Relaxed structures: Sr9In3O2

In Sr9In3O2, one Sr atom in 18 (12-fold site) was replaced by Ca or Ba. All runs used one cell of 28 atoms, in which the atoms and the lattice relaxed.

Sr9In3O2 (P-3m1), relaxed in HISS:
{"group": "P-3m1", "cell": {"a": 7.506, "c": 9.16}, "sites": [["In", "1a", 0, 0, 0], ["In", "2d", "1/3", "2/3", 0.6636], ["O", "2d", "1/3", "2/3", 0.1642], ["Sr", "3e", 0, 0.5, 0], ["Sr", "6i", 0.1742, 0.3483, 0.3233]]}

Sr9In3O2 (P-3m1), relaxed in HSE06:
{"group": "P-3m1", "cell": {"a": 7.519, "c": 9.172}, "sites": [["In", "1a", 0, 0, 0], ["In", "2d", "1/3", "2/3", 0.6639], ["O", "2d", "1/3", "2/3", 0.1648], ["Sr", "3e", 0, 0.5, 0], ["Sr", "6i", 0.1739, 0.3479, 0.3238]]}

Ca substituting for Sr (12-fold site) in Sr9In3O2 (P-3m1), 1 in 18, relaxed in r2SCAN:
{"group": "C2/m", "cell": {"a": 12.668, "b": 7.613, "c": 18.288, "beta": 93.28}, "sites": [["Ca", "2b", 0, 0.5, 0], ["In", "2a", 0, 0, 0], ["In", "2c", 0, 0, 0.5], ["In", "4i", 0.1616, 0.5, 0.3311], ["In", "4i", 0.1732, 0.5, 0.834], ["O", "4i", 0.1572, 0.5, 0.0792], ["O", "4i", 0.1692, 0.5, 0.5827], ["Sr", "2d", 0, 0.5, 0.5], ["Sr", "4e", 0.25, 0.25, 0], ["Sr", "4f", 0.25, 0.25, 0.5], ["Sr", "4i", 0.1666, 0, 0.3358], ["Sr", "4i", 0.1812, 0, 0.8353], ["Sr", "8j", 0.0773, 0.2609, 0.1582], ["Sr", "8j", 0.0906, 0.2612, 0.6619]]}

Ca substituting for Sr (12-fold site) in Sr9In3O2 (P-3m1), 1 in 18, relaxed in PBEsol:
{"group": "C2/m", "cell": {"a": 12.543, "b": 7.506, "c": 18.072, "beta": 92.93}, "sites": [["Ca", "2b", 0, 0.5, 0], ["In", "2a", 0, 0, 0], ["In", "2c", 0, 0, 0.5], ["In", "4i", 0.1615, 0.5, 0.3309], ["In", "4i", 0.1743, 0.5, 0.8337], ["O", "4i", 0.1566, 0.5, 0.0793], ["O", "4i", 0.169, 0.5, 0.5828], ["Sr", "2d", 0, 0.5, 0.5], ["Sr", "4e", 0.25, 0.25, 0], ["Sr", "4f", 0.25, 0.25, 0.5], ["Sr", "4i", 0.1677, 0, 0.3351], ["Sr", "4i", 0.1833, 0, 0.8344], ["Sr", "8j", 0.0755, 0.2601, 0.158], ["Sr", "8j", 0.0896, 0.2605, 0.6617]]}

Ca substituting for Sr (12-fold site) in Sr9In3O2 (P-3m1), 1 in 18, relaxed in HISS:
{"group": "C2/m", "cell": {"a": 12.592, "b": 7.708, "c": 18.327, "beta": 94.87}, "sites": [["Ca", "2b", 0, 0.5, 0], ["In", "2a", 0, 0, 0], ["In", "2c", 0, 0, 0.5], ["In", "4i", 0.161, 0.5, 0.3305], ["In", "4i", 0.1699, 0.5, 0.8335], ["O", "4i", 0.1588, 0.5, 0.0798], ["O", "4i", 0.1698, 0.5, 0.5832], ["Sr", "2d", 0, 0.5, 0.5], ["Sr", "4e", 0.25, 0.25, 0], ["Sr", "4f", 0.25, 0.25, 0.5], ["Sr", "4i", 0.1633, 0, 0.3371], ["Sr", "4i", 0.1762, 0, 0.8368], ["Sr", "8j", 0.0819, 0.2629, 0.1586], ["Sr", "8j", 0.0935, 0.2633, 0.662]]}

Ca substituting for Sr (12-fold site) in Sr9In3O2 (P-3m1), 1 in 18, relaxed in HSE06:
{"group": "C2/m", "cell": {"a": 12.612, "b": 7.722, "c": 18.354, "beta": 94.86}, "sites": [["Ca", "2b", 0, 0.5, 0], ["In", "2a", 0, 0, 0], ["In", "2c", 0, 0, 0.5], ["In", "4i", 0.1615, 0.5, 0.3308], ["In", "4i", 0.1706, 0.5, 0.8338], ["O", "4i", 0.1582, 0.5, 0.0801], ["O", "4i", 0.1695, 0.5, 0.5835], ["Sr", "2d", 0, 0.5, 0.5], ["Sr", "4e", 0.25, 0.25, 0], ["Sr", "4f", 0.25, 0.25, 0.5], ["Sr", "4i", 0.1641, 0, 0.3365], ["Sr", "4i", 0.1773, 0, 0.8361], ["Sr", "8j", 0.0806, 0.2624, 0.1585], ["Sr", "8j", 0.0926, 0.2628, 0.6621]]}

Ba substituting for Sr (12-fold site) in Sr9In3O2 (P-3m1), 1 in 18, relaxed in r2SCAN:
{"group": "C2/m", "cell": {"a": 13.141, "b": 7.45, "c": 18.387, "beta": 91.57}, "sites": [["Ba", "2b", 0, 0.5, 0], ["In", "2a", 0, 0, 0], ["In", "2c", 0, 0, 0.5], ["In", "4i", 0.1644, 0.5, 0.1694], ["In", "4i", 0.1688, 0.5, 0.667], ["O", "4i", 0.1662, 0.5, 0.4182], ["O", "4i", 0.1742, 0.5, 0.9148], ["Sr", "2d", 0, 0.5, 0.5], ["Sr", "4e", 0.25, 0.25, 0], ["Sr", "4f", 0.25, 0.25, 0.5], ["Sr", "4i", 0.1693, 0, 0.1618], ["Sr", "4i", 0.1743, 0, 0.6595], ["Sr", "8j", 0.0857, 0.2599, 0.3381], ["Sr", "8j", 0.0919, 0.2594, 0.8356]]}

Ba substituting for Sr (12-fold site) in Sr9In3O2 (P-3m1), 1 in 18, relaxed in PBEsol:
{"group": "C2/m", "cell": {"a": 12.967, "b": 7.363, "c": 18.165, "beta": 91.46}, "sites": [["Ba", "2b", 0, 0.5, 0], ["In", "2a", 0, 0, 0], ["In", "2c", 0, 0, 0.5], ["In", "4i", 0.1639, 0.5, 0.1692], ["In", "4i", 0.169, 0.5, 0.6674], ["O", "4i", 0.1661, 0.5, 0.418], ["O", "4i", 0.1741, 0.5, 0.9147], ["Sr", "2d", 0, 0.5, 0.5], ["Sr", "4e", 0.25, 0.25, 0], ["Sr", "4f", 0.25, 0.25, 0.5], ["Sr", "4i", 0.169, 0, 0.162], ["Sr", "4i", 0.1741, 0, 0.6597], ["Sr", "8j", 0.0854, 0.2595, 0.338], ["Sr", "8j", 0.0917, 0.2592, 0.8356]]}

Ba substituting for Sr (12-fold site) in Sr9In3O2 (P-3m1), 1 in 18, relaxed in HISS:
{"group": "C2/m", "cell": {"a": 13.225, "b": 7.446, "c": 18.401, "beta": 92.16}, "sites": [["Ba", "2b", 0, 0.5, 0], ["In", "2a", 0, 0, 0], ["In", "2c", 0, 0, 0.5], ["In", "4i", 0.1645, 0.5, 0.1692], ["In", "4i", 0.1684, 0.5, 0.6674], ["O", "4i", 0.1668, 0.5, 0.4179], ["O", "4i", 0.1738, 0.5, 0.9147], ["Sr", "2d", 0, 0.5, 0.5], ["Sr", "4e", 0.25, 0.25, 0], ["Sr", "4f", 0.25, 0.25, 0.5], ["Sr", "4i", 0.1711, 0, 0.1614], ["Sr", "4i", 0.1752, 0, 0.6593], ["Sr", "8j", 0.0862, 0.2608, 0.3384], ["Sr", "8j", 0.0914, 0.2604, 0.8359]]}

Ba substituting for Sr (12-fold site) in Sr9In3O2 (P-3m1), 1 in 18, relaxed in HSE06:
{"group": "C2/m", "cell": {"a": 13.24, "b": 7.46, "c": 18.425, "beta": 92.11}, "sites": [["Ba", "2b", 0, 0.5, 0], ["In", "2a", 0, 0, 0], ["In", "2c", 0, 0, 0.5], ["In", "4i", 0.1645, 0.5, 0.169], ["In", "4i", 0.1684, 0.5, 0.6673], ["O", "4i", 0.1668, 0.5, 0.4176], ["O", "4i", 0.1738, 0.5, 0.9145], ["Sr", "2d", 0, 0.5, 0.5], ["Sr", "4e", 0.25, 0.25, 0], ["Sr", "4f", 0.25, 0.25, 0.5], ["Sr", "4i", 0.1708, 0, 0.1616], ["Sr", "4i", 0.1746, 0, 0.6595], ["Sr", "8j", 0.0863, 0.2606, 0.3381], ["Sr", "8j", 0.0914, 0.2601, 0.8356]]}
